Trigonal Co6Pd14Sb7 from first principles

The starting structure is that of Pd20Sb7 (R-3), with the Pd on one of its sites replaced by Co.

Method
VASP relaxed the atoms and the lattice in PBE, with PBE PAW potentials (Co, Pd, Sb), a 520 eV cutoff, Gaussian smearing of 0.1 eV and 4×4×4 k-points along the computed cell's own vectors. The spins are collinear and spin–orbit coupling is left out, so no moment has an orbital part. An atom's moment is the part within a sphere round it, so the atoms' moments needn't add up to the cell's. In a test, such moments on V to Ni lay typically 0.2 to 0.4 μB from measured ordered moments. In a test, a search of spin orders like the one below ended with antiparallel spins for three in four known antiferromagnets, and with parallel ones for seven in eight ferromagnets.

Computing times, on virtual CPUs of a shared server
Method | k-points | Work | Runs | Total CPU time
PBE (VASP) | 4×4×4 | 1 cell of 27 atoms, relaxed | 6 | 7.2 h
A total includes any relaxation, mostly from another method's geometry, and further runs for band edges, spin states, other properties or references, whose cells and meshes can differ.

A machine-learned potential finds that the relaxed structure, once disturbed, distorts and gains about 18 meV per atom or more. The PBE formation energy is against the pure elements, each relaxed by the same method, and has no fitted corrections. In a test on known compounds, such values lay typically 0.05 eV per atom from measured enthalpies, and over 0.18 in one case of ten. It doesn't show whether the crystal is stable against other compounds.

Structure
The crystal is trigonal, R-3 (No. 148, hexagonal axes), with a = 11.712 Å, c = 10.911 Å. These and the sites are of the conventional cell, and the computed one has 27 atoms.

Element | Site | Position | Spin moment in PBE (μB)
Co | 18f | 0.1191, 0.4330, 0.2213 | 1.20
Pd | 6c | 0, 0, 0.3756 | 0.01
Pd | 18f | 0.1623, 0.2110, 0.1947 | 0.04
Pd | 18f | 0.2490, 0.0546, 0.0661 | 0.02
Sb | 3a | 0, 0, 0 | 0.01
Sb | 18f | 0.2339, 0.0323, 0.3253 | −0.02

Results
Property | Method and value
Net spin moment of the 27-atom cell | PBE gives 7.29 μB
Formation energy | PBE gives −0.183 eV/atom
Volume | PBE gives 16.00 Å³ per atom

In PBE the state given has parallel spins, and no gap or one of under 0.1 eV. Its spins started with sizes of 2.5 μB on Co. The crystal was first relaxed from a start with parallel spins, and two other patterns of signs were then tried at that geometry. The first state is the one given. The nearest other had antiparallel spins that don't cancel, with a net moment of 4.98 μB for this cell, and lay 11 meV per atom of Co above it. An order that wasn't tried may lie lower. The relaxation kept the symmetry of the atoms and their starting spins. Any distortions of under 0.02 Å were then averaged out.